Computed properties of Na2MnFeF6 (C2/m)

Na2MnFeF6 was modelled from Na2CrFeF6 (C2/m; itself made from NaFeF3 by substitution) by replacing Cr by Mn.

Structure relaxed by PBE in a DFT program. Also run on that structure: the hybrid HSE03. Relaxed separately: the machine-learned potential CHGNet 0.3.0.

Computing times, on virtual CPUs of a shared Intel Xeon (Granite Rapids) server
Method | k-points | One run
PBE | 10×10×4 | 93 s on 4 CPUs
r2SCAN | 10×10×4 | 4.8 min on 2 CPUs
HSE03 | 6×6×2 | 2.2 min on 6 CPUs
CHGNet 0.3.0 | n/a | under 1 s on 1 CPU
One run is the wall time to compute the 10-atom cell from scratch, at fixed geometry with those k-points, plus any analysis of its bands, orbitals and charges, which differs between methods.

The formation energy's elemental references include antiferromagnetic fcc Mn. Bulk Na2MnFeF6 was computed with parallel spins. At its relaxed geometry under PBE, the lower of two antiparallel starts ends about 15 meV per magnetic atom lower, so the moment, gap and stability given are not the ground state's.

Property | Method and value
Band gap (eV) | PBE gives 0.36, HSE03 gives 3.00
Formation energy (eV/atom) | PBE gives −2.360
Spin moment per atom (μB) | PBE gives 0.90, HSE03 gives 0.90
Volume per atom (Å³) | PBE gives 12.63, CHGNet 0.3.0 gives 12.65
Bulk modulus (GPa) | PBE gives 54, CHGNet 0.3.0 gives 44
Shear modulus (GPa) | PBE gives 19, CHGNet 0.3.0 gives 15

In PBE the valence edge is mainly Fe d; the conduction edge is mainly Fe d.

At 0 K, PBE finds no imaginary vibration at the zone centre.

{"space_group": "C2/m (No. 12)", "abc_angstrom": [10.449, 3.178, 7.606], "angles": [90, 90.46, 90], "sites": [["F", "4i", 0.084, 0, 0.2439], ["F", "4i", 0.3704, 0, 0.4354], ["F", "4i", 0.3709, 0, 0.0553], ["Na", "4i", 0.7473, 0, 0.2394], ["Mn", "2c", 0, 0, 0.5], ["Fe", "2a", 0, 0, 0]]}